Orthorhombic CaPbHf2O6 from first principles

The starting structure is that of CaPbTi2O6 (Amm2), with Ti replaced by Hf.

How was it computed?
The geometry is from PBEsol (VASP, 520 eV cutoff) under symmetry constraints. Single-point runs followed with the hybrid HSE06 (VASP) and mBJ (VASP). Values from the machine-learned potential SevenNet-0 follow a separate relaxation.

Computing times, on virtual CPUs of a shared server
Method | k-points | One run
PBEsol (VASP) | 6×5×5 | 4.5 min on 1 CPU
mBJ (VASP) | 6×5×5 | 3.5 min on 4 CPUs
HSE06 (VASP) | 4×3×3 | 11 min on 12 CPUs
SevenNet-0 | n/a | under 1 s on 1 CPU
One run is the wall time to compute the 10-atom cell from scratch, at fixed geometry with those k-points, plus any analysis of its bands, orbitals and charges, which differs between methods.

A machine-learned potential finds that this structure, once disturbed, distorts and gains at least 25 meV per atom. The HSE06 k-mesh misses a band edge, which was reached by a step of 0.87 eV along the PBEsol bands. Spin-orbit coupling is left out of the properties listed below, though the crystal holds Pb.

Where are the atoms?
Orthorhombic, Amm2 (No. 38), with a = 4.085 Å, b = 8.047 Å, c = 8.135 Å
O 4e (1/2, 0.189, 0.013), 4d (0, 0.250, 0.282), 2b (1/2, 0, 0.322), 2b (1/2, 0, 0.723)
Ca 2a (0, 0, 0.963)
Hf 4e (1/2, 0.247, 0.252)
Pb 2a (0, 0, 0.490)

Ca has 8 O at 2.49 to 2.82 Å; Hf has 6 O at 2.01 to 2.18 Å; Pb has 6 O at 2.46 to 2.79 Å.

What does the calculation predict?
Property | Method and value
Band gap (eV) | PBEsol gives 3.19, HSE06 gives 4.41, mBJ gives 4.37
Formation energy (eV/atom) | PBEsol gives −3.048, SevenNet-0 gives −2.990
Volume per atom (Å³) | PBEsol gives 13.37, SevenNet-0 gives 13.92
Bulk modulus (GPa) | SevenNet-0 gives 124
Harmonic-mean electron mass (m_e) | PBEsol gives 0.746
Harmonic-mean hole mass (m_e) | PBEsol gives 0.61

In PBEsol the gap is indirect; the valence edge is mainly O p and Pb s.

What is known of its stability?
At 0 K, SevenNet-0 finds it unstable, with imaginary vibration in a supercell of 80 atoms (down to 95i cm⁻¹).